Relaxed structures: AlMo

Films of AlMo were cut with (010) or (100) faces. Each has the bulk's composition, and bare surfaces. Indices refer to the conventional cell of the ordered crystal (Cmmm). On the cubic axes of the simpler crystal in which Al and Mo aren't told apart, (010) is of the type {110} and (100) is of the type {100}. The in-plane lattice was held at the bulk's, and all atoms relaxed.

The (010) surface of AlMo (Cmmm), 8.7 Å film, relaxed in PBE (VASP):
8
Lattice="3.3131 0 0 0 4.2704 0 0 0 19.499" pbc="T T F"
Al 0 2.135 6.393
Mo 1.657 0 6.637
Mo 0 0 8.633
Al 1.657 2.135 8.656
Al 0 2.135 10.843
Mo 1.657 0 10.866
Mo 0 0 12.862
Al 1.657 2.135 13.106

The (100) surface of AlMo (Cmmm), 9.9 Å film, relaxed in PBE (VASP):
12
Lattice="4.3317 0 0 0 4.2704 0 0 0 21.2808" pbc="T T F"
Al 0 2.135 6.419
Mo 2.166 0 6.633
Mo 0 0 8.095
Al 2.166 2.135 8.158
Mo 2.166 0 9.846
Al 0 2.135 9.81
Mo 0 0 11.435
Al 2.166 2.135 11.471
Al 0 2.135 13.123
Mo 2.166 0 13.186
Mo 0 0 14.647
Al 2.166 2.135 14.862
